Crystal record: HfWMo2Se8 (C2)

HfWMo2Se8 was modelled from WMoTe4 (Cmm2) by replacing 50% of the W by Hf in an ordered pattern, then replacing Te by Se.

How was it computed?
Structure relaxed by r2SCAN+rVV10 in our DFT code. Relaxed separately: rVV10 (our DFT code).

Computing times, on virtual CPUs of a shared AMD EPYC server
Method | k-points | One run
r2SCAN+rVV10 (our DFT code) | 5×5×4 | 2.2 min on 2 CPUs
r2SCAN+rVV10 (VASP) | 5×5×4 | not given
rVV10 (our DFT code) | 5×5×4 | 2.7 min on 1 CPU
v2-sregTM (VASP) | 5×5×4 | not given
SCAN (VASP) | 5×5×4 | not given
One run is the wall time to compute the 12-atom cell from scratch, at fixed geometry with those k-points, plus any analysis of its bands, orbitals and charges, which differs between methods.

Where are the atoms?
{"space_group": "C2 (No. 5)", "abc_angstrom": [6.838, 11.754, 6.693], "angles": [90, 104.94, 90], "sites": [["Mo", "4c", 0.2528, 0.7492, 0.0006], ["Se", "4c", 0.0626, 0.6665, 0.249], ["Se", "4c", 0.0657, 0.171, 0.2593], ["Se", "4c", 0.3068, 0.414, 0.2553], ["Se", "4c", 0.1779, 0.4142, 0.7447], ["Hf", "2a", 0, 0.0019, 0], ["W", "2a", 0, 0.4973, 0]]}

Hf has 6 Se at 2.60 to 2.63 Å; Mo has 6 Se at 2.54 to 2.56 Å; W has 6 Se at 2.54 to 2.56 Å.

What is known of its stability?
At 0 K, r2SCAN+rVV10 finds no imaginary vibration at the zone centre, though rVV10 finds it unstable against strain.

What does the calculation predict?
Property | Method and value
Formation energy (eV/atom) | r2SCAN+rVV10 gives −0.774, rVV10 gives −0.609
Volume per atom (Å³) | r2SCAN+rVV10 gives 21.66, rVV10 gives 22.31
Highest TO phonon at Γ (cm⁻¹) | r2SCAN+rVV10 gives 297, rVV10 gives 275

It has no band gap in r2SCAN+rVV10.